Crystal record: LiCu3Si2 (P-3m1)

LiCu3Si2 was modelled from LiCu3Sn2 (P-3m1; itself made from SnCu by substitution) by replacing Sn by Si.

Method
We optimised the atoms and lattice with plane-wave PBE in GPAW, keeping the symmetry. For comparison we relaxed it with the machine-learned potential PET-MAD-S 1.6.

Computing times, on virtual CPUs of a shared server
Method | k-points | One run
PBE (GPAW) | 8×8×2 | 2.1 min on 2 CPUs
PET-MAD-S 1.6 | n/a | under 1 s on 1 CPU
One run is the wall time to compute the 12-atom cell from scratch, at fixed geometry with those k-points, plus any analysis of its bands, orbitals and charges, which differs between methods.

A machine-learned potential finds that this structure, once disturbed, distorts and gains at least 87 meV per atom. The density of states is a broadened average over interpolated bands, and can be 20% or more from the value at the Fermi level itself. The k-mesh alone can make changes of about 3% in the density of states, so its trend here is hardly resolved.

Structure
data_LiCu3Si2
_symmetry_space_group_name_H-M 'P-3m1'
_symmetry_Int_Tables_number 164
_cell_length_a 3.741
_cell_length_b 3.741
_cell_length_c 14.602
_cell_angle_alpha 90
_cell_angle_beta 90
_cell_angle_gamma 120
loop_
_atom_site_label
_atom_site_fract_x
_atom_site_fract_y
_atom_site_fract_z
Li1 0.3333 0.6667 0.4112
Cu1 0 0 0.3282
Cu2 0 0 0.1641
Cu3 0 0 0
Cu4 0 0 0.5
Si1 0.6667 0.3333 0.2457
Si2 0.3333 0.6667 0.088

Properties
Method | Formation energy (eV/atom) | Volume per atom (Å³) | Density of states within 0.4 eV of E_F (states/eV per atom)
PBE | 0.142 | 14.75 | 0.36
PET-MAD-S 1.6 | 0.173 | 14.17 | n/a

It has no band gap in PBE.

Stability
At 0 K, PET-MAD-S 1.6 finds it unstable against strain. In PBE it is unstable against its elements.